Relaxed structures: Hf4Nb2CN5

In Hf4Nb2CN5, every Nb atom was replaced by Ti, Mo or Ta. Each began in the structure of Hf4Nb2CN5, and the atoms and the lattice relaxed within its symmetry.

Hf4Nb2CN5 (P-3m1), relaxed in r2SCAN (VASP):
{"group": "P-3m1", "cell": {"a": 3.098, "c": 16.401}, "sites": [["C", "1a", 0, 0, 0], ["Hf", "2d", "1/3", "2/3", 0.5809], ["Hf", "2d", "1/3", "2/3", 0.9191], ["N", "1b", 0, 0, 0.5], ["N", "2c", 0, 0, 0.1717], ["N", "2c", 0, 0, 0.3333], ["Nb", "2d", "1/3", "2/3", 0.2509]]}

Hf4Nb2CN5 (P-3m1), relaxed in PW91 (SIESTA):
{"group": "P-3m1", "cell": {"a": 3.119, "c": 16.54}, "sites": [["C", "1a", 0, 0, 0], ["Hf", "2d", "1/3", "2/3", 0.5815], ["Hf", "2d", "1/3", "2/3", 0.9191], ["N", "1b", 0, 0, 0.5], ["N", "2c", 0, 0, 0.1721], ["N", "2c", 0, 0, 0.3325], ["Nb", "2d", "1/3", "2/3", 0.2507]]}

Hf4Ti2CN5 (P-3m1), relaxed in PBEsol (VASP):
{"group": "P-3m1", "cell": {"a": 3.076, "c": 15.893}, "sites": [["C", "1a", 0, 0, 0], ["Hf", "2d", "1/3", "2/3", 0.5859], ["Hf", "2d", "1/3", "2/3", 0.9146], ["N", "1b", 0, 0, 0.5], ["N", "2c", 0, 0, 0.1738], ["N", "2c", 0, 0, 0.3309], ["Ti", "2d", "1/3", "2/3", 0.2499]]}

Hf4Ti2CN5 (P-3m1), relaxed in PW91 (SIESTA):
{"group": "P-3m1", "cell": {"a": 3.115, "c": 16.146}, "sites": [["C", "1a", 0, 0, 0], ["Hf", "2d", "1/3", "2/3", 0.586], ["Hf", "2d", "1/3", "2/3", 0.9154], ["N", "1b", 0, 0, 0.5], ["N", "2c", 0, 0, 0.1737], ["N", "2c", 0, 0, 0.3309], ["Ti", "2d", "1/3", "2/3", 0.2498]]}

Hf4Mo2CN5 (P-3m1), relaxed in PBEsol (VASP):
{"group": "P-3m1", "cell": {"a": 3.041, "c": 16.387}, "sites": [["C", "1a", 0, 0, 0], ["Hf", "2d", "1/3", "2/3", 0.5817], ["Hf", "2d", "1/3", "2/3", 0.9197], ["Mo", "2d", "1/3", "2/3", 0.2498], ["N", "1b", 0, 0, 0.5], ["N", "2c", 0, 0, 0.175], ["N", "2c", 0, 0, 0.3318]]}

Hf4Mo2CN5 (P-3m1), relaxed in PW91 (SIESTA):
{"group": "P-3m1", "cell": {"a": 3.082, "c": 16.635}, "sites": [["C", "1a", 0, 0, 0], ["Hf", "2d", "1/3", "2/3", 0.5818], ["Hf", "2d", "1/3", "2/3", 0.9202], ["Mo", "2d", "1/3", "2/3", 0.2498], ["N", "1b", 0, 0, 0.5], ["N", "2c", 0, 0, 0.1749], ["N", "2c", 0, 0, 0.3316]]}

Hf4Ta2CN5 (P-3m1), relaxed in PBEsol (VASP):
{"group": "P-3m1", "cell": {"a": 3.078, "c": 16.307}, "sites": [["C", "1a", 0, 0, 0], ["Hf", "2d", "1/3", "2/3", 0.5813], ["Hf", "2d", "1/3", "2/3", 0.9187], ["N", "1b", 0, 0, 0.5], ["N", "2c", 0, 0, 0.1726], ["N", "2c", 0, 0, 0.3323], ["Ta", "2d", "1/3", "2/3", 0.2508]]}

Hf4Ta2CN5 (P-3m1), relaxed in PW91 (SIESTA):
{"group": "P-3m1", "cell": {"a": 3.114, "c": 16.557}, "sites": [["C", "1a", 0, 0, 0], ["Hf", "2d", "1/3", "2/3", 0.5815], ["Hf", "2d", "1/3", "2/3", 0.9193], ["N", "1b", 0, 0, 0.5], ["N", "2c", 0, 0, 0.1728], ["N", "2c", 0, 0, 0.3319], ["Ta", "2d", "1/3", "2/3", 0.2507]]}
